Crystal record: CaScPt2Al (I-4m2)

The starting structure is a calculated one from the Alexandria database (agm005018116).

Structure relaxed by r2SCAN in our DFT code. Also run on that structure: the hybrid HSE06 (our DFT code). Relaxed separately: PBEsol (our DFT code) and the machine-learned potential PET-MAD-S 1.6.

Computing times, on virtual CPUs of a shared AMD EPYC server
Method | k-points | One run
r2SCAN (our DFT code) | 10×10×10 | 78 s on 1 CPU
r2SCAN (VASP) | 10×10×10 | not given
PBEsol (our DFT code) | 10×10×10 | 54 s on 1 CPU
r2SCAN-L (VASP) | 10×10×10 | not given
r2SCAN+SOC (our DFT code) | 10×10×10 | 79 s on 2 CPUs
HSE06 (our DFT code) | 10×10×10 | 48 s on 12 CPUs
HSEsol (our DFT code) | 10×10×10 | 64 s on 12 CPUs
PET-MAD-S 1.6 | n/a | under 1 s on 1 CPU
One run is the wall time to compute the 5-atom cell from scratch, at fixed geometry with those k-points, plus any analysis of its bands, orbitals and charges, which differs between methods.

HSE06 tends to make a metal's bands too wide and its moments too large, so a GGA is often nearer to measurement. The density of states is a broadened average over interpolated bands, and can be 20% or more from the value at the Fermi level itself.

The crystal is tetragonal (I-4m2). Its primitive cell in extended XYZ format, in Å:
5
Lattice="0 -4.1883 0 -4.1883 0 0 2.0942 -2.0942 -5.8179" pbc="T T T"
Al -2.094 -4.188 -2.909
Ca 0 0 0
Sc 0 -2.094 -2.909
Pt -2.094 -2.094 -1.331
Pt 0 -4.188 -4.487

At 0 K, PBEsol finds no imaginary vibration at the zone centre.

Property | Method and value
Formation energy (eV/atom) | r2SCAN gives −1.118, PBEsol gives −0.998, PET-MAD-S 1.6 gives −1.126
Volume per atom (Å³) | r2SCAN gives 20.41, PBEsol gives 20.03, PET-MAD-S 1.6 gives 20.51
Bulk modulus (GPa) | PBEsol gives 104, PET-MAD-S 1.6 gives 93
Density of states at E_F (states/eV per atom) | r2SCAN gives 0.51, HSE06 gives 0.40, PBEsol gives 0.54
Shear modulus (GPa) | PBEsol gives 27, PET-MAD-S 1.6 gives 30
Debye temperature from elasticity (K) | PBEsol gives 222, PET-MAD-S 1.6 gives 233
Highest phonon at Γ (cm⁻¹) | PBEsol gives 326, PET-MAD-S 1.6 gives 309

It has no band gap in r2SCAN. It has none in HSE06 or HSEsol either.